Computed properties of CsAgS (P-6m2)

This crystal was modelled from RbAgS (P-6m2) by replacing Rb by Cs.

How was it computed?
We optimised the atoms and lattice with plane-wave r2SCAN in VASP, keeping the symmetry. We then ran the hybrid HSE06 (VASP) and RPA@r2SCAN (VASP) on the result. For comparison we relaxed it with PBEsol (VASP).

Computing times, on virtual CPUs of a shared Intel Xeon server
Method | k-points | One run
r2SCAN (VASP) | 8×8×6 | not given
r2SCAN (GPAW) | 8×8×6 | 78 s on 2 CPUs
PBEsol (VASP) | 8×8×6 | not given
rSCAN (Quantum ESPRESSO) | 8×8×6 | not given
MS0 (VASP) | 8×8×6 | not given
HSE06 (VASP) | 4×4×3 | not given
RPA@r2SCAN (VASP) | n/a | not given
One run is the wall time to compute the 3-atom cell from scratch, at fixed geometry with those k-points, plus any analysis of its bands, orbitals and charges, which differs between methods. The RPA's time for a cell covers about twenty starts of its program, on the primitive cell and several k-meshes, which count as one run.

The formation energy's elemental references include the S8 molecule. The RPA's numerical error is about 5 meV per atom in a crystal with a clear gap and 15 in one without, or at times three times that, so it doesn't resolve smaller differences.

Where are the atoms?
The crystal is hexagonal (P-6m2). Its primitive cell in extended XYZ format, in Å:
3
Lattice="4.4038 0 0 -2.2019 3.8138 0 0 0 5.2824" pbc="T T T"
S 2.202 1.271 2.641
Cs 0 0 0
Ag 0 2.543 2.641

What does the calculation predict?
Property | Method and value
Band gap (eV) | r2SCAN gives 0.85, HSE06 gives 1.47, PBEsol gives 0.43
Formation energy (eV/atom) | r2SCAN gives −0.788, PBEsol gives −0.667, RPA@r2SCAN gives −0.836
Volume per atom (Å³) | r2SCAN gives 29.57, PBEsol gives 28.20
Bulk modulus (GPa) | PBEsol gives 37
Harmonic-mean electron mass (m_e) | r2SCAN gives 0.151, PBEsol gives 0.101
Harmonic-mean hole mass (m_e) | r2SCAN gives 0.41, PBEsol gives 0.37
Shear modulus (GPa) | PBEsol gives 19
Debye temperature from elasticity (K) | PBEsol gives 205
Highest TO phonon at Γ (cm⁻¹) | r2SCAN gives 187, PBEsol gives 205

In r2SCAN the gap is indirect; the valence edge is mainly S p and Ag d; the conduction edge is mainly Ag s and S s.

What is known of its stability?
At 0 K, r2SCAN finds no imaginary vibration at the zone centre.